In3Al2N2Sb3 (Imm2)

This crystal was built from In3Al2As2Sb3 (Imm2; itself made from InSb by substitution) by replacing As by N.

PBE: plane-wave DFT (VASP), gave the structure
PET-OMat-S: machine-learned potential, relaxed for itself

Computing times, on virtual CPUs of a shared server
Method | k-points | One run
PBE (VASP) | 7×7×7 | 3.1 min on 4 CPUs
PET-OMat-S | n/a | under 1 s on 1 CPU
One run is the wall time to compute the 10-atom cell from scratch, at fixed geometry with those k-points, plus any analysis of its bands, orbitals and charges, which differs between methods.

An atom moved by 0.8 Å as the cell relaxed, so its bonds may not be those that it was built with. The cell's proportions changed by 34% as it relaxed. A machine-learned potential finds that this structure, once disturbed, distorts and gains at least 10 meV per atom. The density of states is a broadened average over interpolated bands, and can be 20% or more from the value at the Fermi level itself.

The crystal is orthorhombic (Imm2). Its primitive cell in POSCAR format:
In3Al2N2Sb3
1.0
0 3.4005 0
4.3994 0 0
-2.1997 1.7003 -16.2003
Al N In Sb
2 2 3 3
Direct
0.9821 0.0179 0.0358
0.5979 0.4021 0.8043
0.247 0.253 0.506
0.4554 0.0446 0.0891
0.4277 0.5723 0.1446
0.7892 0.2108 0.4216
0.2264 0.7736 0.5473
0.8462 0.6538 0.3075
0.6447 0.8553 0.7106
0.0334 0.4666 0.9331

Method | Formation energy (eV/atom) | Volume per atom (Å³) | Density of states at E_F (states/eV per atom)
PBE | 0.098 | 24.24 | 0.34
PET-OMat-S | 0.075 | 24.19 | n/a

It has no band gap in PBE. Local-orbital LDA in the program SIESTA disagrees on the formation energy, giving −0.058 eV/atom.

At 0 K, PET-OMat-S finds almost no stiffness against one strain. In PBE it is unstable against its elements.